Relaxed structures: V4CrMn

Biaxial strain was applied to V4CrMn in the (100) plane. Positive strain is tensile. The atoms and the rest of the lattice relaxed, so that the only stress is the imposed one.

V4CrMn (P4/mmm), relaxed in PBEsol (GPAW):
{"group": "P4/mmm", "cell": {"a": 2.883, "c": 8.779}, "sites": [["Cr", "1a", 0, 0, 0], ["Mn", "1d", 0.5, 0.5, 0.5], ["V", "2g", 0, 0, 0.3403], ["V", "2h", 0.5, 0.5, 0.162]]}

V4CrMn (P4/mmm), relaxed in LDA (SIESTA):
{"group": "P4/mmm", "cell": {"a": 2.853, "c": 8.677}, "sites": [["Cr", "1a", 0, 0, 0], ["Mn", "1d", 0.5, 0.5, 0.5], ["V", "2g", 0, 0, 0.3401], ["V", "2h", 0.5, 0.5, 0.1622]]}

V4CrMn (P4/mmm), -1.2% biaxial strain in the (100) plane, relaxed in r2SCAN (VASP):
{"group": "Pmmm", "cell": {"a": 2.858, "b": 2.92, "c": 8.741}, "sites": [["Cr", "1a", 0, 0, 0], ["Mn", "1h", 0.5, 0.5, 0.5], ["V", "2q", 0, 0, 0.341], ["V", "2t", 0.5, 0.5, 0.1611]]}

V4CrMn (P4/mmm), -1.2% biaxial strain in the (100) plane, relaxed in PBEsol (GPAW):
{"group": "Pmmm", "cell": {"a": 2.848, "b": 2.911, "c": 8.673}, "sites": [["Cr", "1a", 0, 0, 0], ["Mn", "1h", 0.5, 0.5, 0.5], ["V", "2q", 0, 0, 0.3398], ["V", "2t", 0.5, 0.5, 0.1623]]}

V4CrMn (P4/mmm), -1.2% biaxial strain in the (100) plane, relaxed in LDA (SIESTA):
{"group": "Pmmm", "cell": {"a": 2.819, "b": 2.882, "c": 8.572}, "sites": [["Cr", "1a", 0, 0, 0], ["Mn", "1h", 0.5, 0.5, 0.5], ["V", "2q", 0, 0, 0.3393], ["V", "2t", 0.5, 0.5, 0.1626]]}

V4CrMn (P4/mmm), +1.2% biaxial strain in the (100) plane, relaxed in r2SCAN (VASP):
{"group": "Pmmm", "cell": {"a": 2.869, "b": 2.927, "c": 8.953}, "sites": [["Cr", "1a", 0, 0, 0], ["Mn", "1h", 0.5, 0.5, 0.5], ["V", "2q", 0, 0, 0.3419], ["V", "2t", 0.5, 0.5, 0.1605]]}

V4CrMn (P4/mmm), +1.2% biaxial strain in the (100) plane, relaxed in PBEsol (GPAW):
{"group": "Pmmm", "cell": {"a": 2.859, "b": 2.918, "c": 8.883}, "sites": [["Cr", "1a", 0, 0, 0], ["Mn", "1h", 0.5, 0.5, 0.5], ["V", "2q", 0, 0, 0.3407], ["V", "2t", 0.5, 0.5, 0.1618]]}

V4CrMn (P4/mmm), +1.2% biaxial strain in the (100) plane, relaxed in LDA (SIESTA):
{"group": "Pmmm", "cell": {"a": 2.829, "b": 2.888, "c": 8.781}, "sites": [["Cr", "1a", 0, 0, 0], ["Mn", "1h", 0.5, 0.5, 0.5], ["V", "2q", 0, 0, 0.3405], ["V", "2t", 0.5, 0.5, 0.1619]]}

V4CrMn (P4/mmm), +2.4% biaxial strain in the (100) plane, relaxed in r2SCAN (VASP):
{"group": "Pmmm", "cell": {"a": 2.849, "b": 2.962, "c": 9.06}, "sites": [["Cr", "1a", 0, 0, 0], ["Mn", "1h", 0.5, 0.5, 0.5], ["V", "2q", 0, 0, 0.3423], ["V", "2t", 0.5, 0.5, 0.1604]]}

V4CrMn (P4/mmm), +2.4% biaxial strain in the (100) plane, relaxed in PBEsol (GPAW):
{"group": "Pmmm", "cell": {"a": 2.838, "b": 2.952, "c": 8.989}, "sites": [["Cr", "1a", 0, 0, 0], ["Mn", "1h", 0.5, 0.5, 0.5], ["V", "2q", 0, 0, 0.3411], ["V", "2t", 0.5, 0.5, 0.1616]]}

V4CrMn (P4/mmm), +2.4% biaxial strain in the (100) plane, relaxed in LDA (SIESTA):
{"group": "Pmmm", "cell": {"a": 2.81, "b": 2.922, "c": 8.885}, "sites": [["Cr", "1a", 0, 0, 0], ["Mn", "1h", 0.5, 0.5, 0.5], ["V", "2q", 0, 0, 0.3409], ["V", "2t", 0.5, 0.5, 0.1616]]}

V4CrMn (P4/mmm), +2.4% biaxial strain in the (100) plane, other dimensions held, relaxed in r2SCAN (VASP):
{"group": "Pmmm", "cell": {"a": 2.893, "b": 2.962, "c": 9.06}, "sites": [["Cr", "1a", 0, 0, 0], ["Mn", "1h", 0.5, 0.5, 0.5], ["V", "2q", 0, 0, 0.3423], ["V", "2t", 0.5, 0.5, 0.1601]]}

V4CrMn (P4/mmm), +2.4% biaxial strain in the (100) plane, other dimensions held, relaxed in PBEsol (GPAW):
{"group": "Pmmm", "cell": {"a": 2.883, "b": 2.952, "c": 8.989}, "sites": [["Cr", "1a", 0, 0, 0], ["Mn", "1h", 0.5, 0.5, 0.5], ["V", "2q", 0, 0, 0.3411], ["V", "2t", 0.5, 0.5, 0.1614]]}

V4CrMn (P4/mmm), +2.4% biaxial strain in the (100) plane, other dimensions held, relaxed in LDA (SIESTA):
{"group": "Pmmm", "cell": {"a": 2.853, "b": 2.922, "c": 8.885}, "sites": [["Cr", "1a", 0, 0, 0], ["Mn", "1h", 0.5, 0.5, 0.5], ["V", "2q", 0, 0, 0.341], ["V", "2t", 0.5, 0.5, 0.1614]]}
